KAlS2 (C2)

The starting structure is a calculated one from the Alexandria database (agm003033992).

How was it computed?
The geometry is from r2SCAN (VASP, 450 eV cutoff) under symmetry constraints. Values from the hybrid HSE06 (VASP) and PBEsol (VASP) follow a separate relaxation.

Computing times, on virtual CPUs of a shared AMD EPYC server
Method | k-points | One run
r2SCAN (VASP) | 4×4×5 | not given
r2SCAN (GPAW) | 4×4×5 | 6 min on 4 CPUs
PBEsol (VASP) | 4×4×5 | not given
mBEEF (VASP) | 4×4×5 | not given
SCAN (VASP) | 4×4×5 | not given
HSE06 (VASP) | 3×3×3 | not given
r2SCAN0 (VASP) | 2×2×3 | not given
One run is the wall time to compute the 8-atom cell from scratch, at fixed geometry with those k-points, plus any analysis of its bands, orbitals and charges, which differs between methods. Semilocal runs correct the energies, forces and stresses of HSE06 (VASP) for a coarse k-mesh, and a single run's time leaves them out.

The formation energy's elemental references include the S8 molecule. The HSE06 k-mesh is coarse, which can put its gap about 0.05 eV off.

Where are the atoms?
data_KAlS2
_symmetry_space_group_name_H-M 'C2'
_symmetry_Int_Tables_number 5
_cell_length_a 12.117
_cell_length_b 7.02
_cell_length_c 5.817
_cell_angle_alpha 90
_cell_angle_beta 102.27
_cell_angle_gamma 90
loop_
_atom_site_label
_atom_site_fract_x
_atom_site_fract_y
_atom_site_fract_z
Al1 0 0.5898 0
Al2 0 0.5919 0.5
S1 0.4 0.2704 0.2056
S2 0.1072 0.4285 0.2992
K1 0.1694 0.9931 0.2927

What does the calculation predict?
Band gap (eV): r2SCAN gives 3.91, HSE06 gives 4.37, PBEsol gives 3.33
Formation energy (eV/atom): r2SCAN gives −1.486, HSE06 gives −1.402, PBEsol gives −1.272
Volume per atom (Å³): r2SCAN gives 30.22, HSE06 gives 30.87, PBEsol gives 29.72
Harmonic-mean electron mass (m_e): r2SCAN gives 0.395, HSE06 gives 0.384, PBEsol gives 0.374

In r2SCAN the gap is indirect; the valence edge is mainly S p; the conduction edge is mainly S s.

What is known of its stability?
At 0 K, the machine-learned potential PET-MAD-S 1.6 finds no imaginary vibration in a supercell of 64 atoms.